Relaxed structures: Sr3AlO

One point defect at a time was put into Sr3AlO: Al vacancy; H interstitial. The perfect cell has 40 atoms. Its lattice was held, and the atoms relaxed.

A neutral Al vacancy in Sr3AlO (Pm-3m), 40-atom cell, relaxed in r2SCAN (VASP):
{"group": "Pm-3m", "cell": {"a": 10.35}, "sites": [["Al", "1b", 0.5, 0.5, 0.5], ["Al", "3c", 0, 0.5, 0.5], ["Al", "3d", 0, 0, 0.5], ["O", "8g", 0.2484, 0.2484, 0.2484], ["Sr", "12i", 0, 0.2555, 0.2555], ["Sr", "12j", 0.2515, 0.2515, 0.5]]}

A neutral Al vacancy in Sr3AlO (Pm-3m), 40-atom cell, relaxed in PBEsol (Quantum ESPRESSO):
{"group": "Pm-3m", "cell": {"a": 10.22}, "sites": [["Al", "1b", 0.5, 0.5, 0.5], ["Al", "3c", 0, 0.5, 0.5], ["Al", "3d", 0, 0, 0.5], ["O", "8g", 0.2484, 0.2484, 0.2484], ["Sr", "12i", 0, 0.2555, 0.2555], ["Sr", "12j", 0.2516, 0.2516, 0.5]]}

A neutral H interstitial in Sr3AlO (Pm-3m), 40-atom cell, relaxed in r2SCAN (VASP):
{"group": "P4mm", "cell": {"a": 10.35, "c": 10.35}, "sites": [["Al", "1a", 0, 0, 0.5056], ["Al", "1a", 0, 0, 0.9914], ["Al", "1b", 0.5, 0.5, 0.0004], ["Al", "1b", 0.5, 0.5, 0.4999], ["Al", "2c", 0, 0.5, 0.4986], ["Al", "2c", 0, 0.5, 0.9999], ["H", "1a", 0, 0, 0.3348], ["O", "4d", 0.2486, 0.2486, 0.2504], ["O", "4d", 0.2501, 0.2501, 0.7488], ["Sr", "4d", 0.2446, 0.2446, 0.9991], ["Sr", "4d", 0.256, 0.256, 0.5], ["Sr", "4e", 0, 0.2478, 0.2546], ["Sr", "4e", 0, 0.2509, 0.7433], ["Sr", "4f", 0.249, 0.5, 0.2452], ["Sr", "4f", 0.2503, 0.5, 0.7542]]}

A neutral H interstitial in Sr3AlO (Pm-3m), 40-atom cell, relaxed in PBEsol (Quantum ESPRESSO):
{"group": "P4mm", "cell": {"a": 10.22, "c": 10.22}, "sites": [["Al", "1a", 0, 0, 0.5059], ["Al", "1a", 0, 0, 0.9921], ["Al", "1b", 0.5, 0.5, 0.0007], ["Al", "1b", 0.5, 0.5, 0.5], ["Al", "2c", 0, 0.5, 0.4986], ["Al", "2c", 0, 0.5, 0.9998], ["H", "1a", 0, 0, 0.3306], ["O", "4d", 0.2489, 0.2489, 0.2504], ["O", "4d", 0.25, 0.25, 0.7489], ["Sr", "4d", 0.2446, 0.2446, 0.9993], ["Sr", "4d", 0.2561, 0.2561, 0.4999], ["Sr", "4e", 0, 0.2479, 0.2553], ["Sr", "4e", 0, 0.251, 0.7432], ["Sr", "4f", 0.2492, 0.5, 0.2449], ["Sr", "4f", 0.2504, 0.5, 0.7545]]}
